Relaxed structures: Si5C2Ge3

In Si5C2Ge3, every Si atom was replaced by Sn or Pb. Each began in the structure of Si5C2Ge3, and the atoms and the lattice relaxed within its symmetry.

Sn5C2Ge3 (R3m), relaxed in PBEsol (VASP):
{"group": "R3m", "cell": {"a": 3.996, "c": 50.325}, "sites": [["C", "3a", 0, 0, 0.4481], ["C", "3a", 0, 0, 0.6515], ["Ge", "3a", 0, 0, 0.0491], ["Ge", "3a", 0, 0, 0.2526], ["Ge", "3a", 0, 0, 0.8457], ["Sn", "3a", 0, 0, 0.2008], ["Sn", "3a", 0, 0, 0.4044], ["Sn", "3a", 0, 0, 0.608], ["Sn", "3a", 0, 0, 0.7931], ["Sn", "3a", 0, 0, 0.9967]]}

Pb5C2Ge3 (R3m), relaxed in PBEsol (VASP):
{"group": "R3m", "cell": {"a": 4.137, "c": 52.888}, "sites": [["C", "3a", 0, 0, 0.3488], ["C", "3a", 0, 0, 0.5518], ["Ge", "3a", 0, 0, 0.1543], ["Ge", "3a", 0, 0, 0.7478], ["Ge", "3a", 0, 0, 0.9513], ["Pb", "3a", 0, 0, 0.0036], ["Pb", "3a", 0, 0, 0.2067], ["Pb", "3a", 0, 0, 0.3919], ["Pb", "3a", 0, 0, 0.595], ["Pb", "3a", 0, 0, 0.7989]]}
